Crystal record: PtAgCu (I4mm)

PtAgCu was modelled from AuAgCu (I4mm) by replacing Au by Pt.

How was it computed?
We optimised the atoms and lattice with plane-wave r2SCAN, keeping the symmetry. For comparison we relaxed it with the hybrid HSE06.

Computing times, on virtual CPUs of a shared AMD EPYC server
Method | k-points | One run
r2SCAN | 14×14×14 | 72 s on 1 CPU
r2SCAN+SOC | 14×14×14 | 2.1 min on 1 CPU
HSE06 | 11×11×11 | 45 s on 6 CPUs
HISS+SOC | 11×11×11 | 2.5 min on 16 CPUs
One run is the wall time to compute the 3-atom cell from scratch, at fixed geometry with those k-points, plus any analysis of its bands, orbitals and charges, which differs between methods.

The plasma energy is the unscreened one, from the bands' slopes on the Fermi surface, which was sampled on a fine grid of its own, and not on the k-mesh. It is not the plasmon's energy, which is shifted by transitions between bands. Among metals that have been measured, Drude fits to optical data mostly come within 10% of such values for simple and noble metals. They are up to about 40% lower for transition metals and their compounds, and lower still for strongly correlated ones. The mean over directions is a root mean square. Spin-orbit coupling can matter with Pt: in tests on metals with 5d elements, it lowered the plasma energy by 5% typically and 17% at most. The resistivity is only the part that phonons cause in a perfect, ordered crystal, by the Boltzmann equation with harmonic phonons and no thermal expansion. In tests, half of 74 compounds measured 1.1 to 2 times r2SCAN's value, or 1.2 to 2.1 times PBEsol's, in part from their defects. A quarter measured more, carbides often several times as much, and a few about a third less than was computed. Spin-orbit coupling is left out, and can matter with Pt: in tests with Ta, W, Re, Ir and Pt, leaving it out put the resistivity 4 to 36% low. The mean over directions is the inverse of the mean conductivity, and is near a polycrystal's value. HSE06 tends to make a metal's bands too wide and its moments too large, so a GGA is often nearer to measurement.

Where are the atoms?
The crystal is tetragonal (I4mm). Its primitive cell in POSCAR format:
PtAgCu
1.0
0 -2.8025 0
-2.8025 0 0
1.4012 -1.4012 -5.584
Cu Ag Pt
1 1 1
Direct
0.0034 0.9966 0.9932
0.3394 0.6606 0.3212
0.6538 0.3462 0.6924

What does the calculation predict?
Property | Method and value
Formation energy (eV/atom) | r2SCAN gives −0.050, HSE06 gives −0.079
Volume per atom (Å³) | r2SCAN gives 14.62, HSE06 gives 14.81
Resistivity from phonons at 300 K (mean over directions), in μΩ cm | r2SCAN gives 3.41
Drude plasma energy (mean over directions), in eV | r2SCAN gives 7.12

It has no band gap in r2SCAN. It has none in HSE06 or HISS+SOC either.

What is known of its stability?
At 0 K, r2SCAN finds no imaginary vibration in a supercell of 375 atoms.